Crystal record: PdAg5Sn2 (Pmm2)

The starting structure is that of Ag3Sn (Pmmn), with 1/6 of the Ag replaced by Pd in one ordered arrangement.

The geometry is from PBE (VASP, 500 eV cutoff) under symmetry constraints. Values from the machine-learned potential PET-OMat-S follow a separate relaxation.

Computing times, on virtual CPUs of a shared server
Method | k-points | One run
PBE (VASP) | 8×7×7 | 3.3 min on 2 CPUs
rSCAN (VASP) | 8×7×7 | 5.1 min on 8 CPUs
PET-OMat-S | n/a | under 1 s on 1 CPU
One run is the wall time to compute the 8-atom cell from scratch, at fixed geometry with those k-points, plus any analysis of its bands, orbitals and charges, which differs between methods.

The density of states is a broadened average over interpolated bands, and can be 20% or more from the value at the Fermi level itself.

The crystal is orthorhombic (Pmm2). Its primitive cell in fractional coordinates:
a, b, c = 4.807, 5.935, 5.271 Å; α, β, γ = 90°, 90°, 90°
Pd 0 0.5 0.3492
Ag 0.5 0 0.6723
Ag 0 0.2543 0.8454
Ag 0.5 0.2522 0.1549
Ag 0 0.7457 0.8454
Ag 0.5 0.7478 0.1549
Sn 0 0 0.336
Sn 0.5 0.5 0.6419

At 0 K, PET-OMat-S finds no imaginary vibration in a supercell of 64 atoms.

Method | Formation energy (eV/atom) | Volume per atom (Å³) | Bulk modulus (GPa) | Density of states at E_F (states/eV per atom)
PBE | −0.102 | 18.80 | n/a | 0.30
PET-OMat-S | −0.111 | 18.85 | 80 | n/a

It has no band gap in PBE.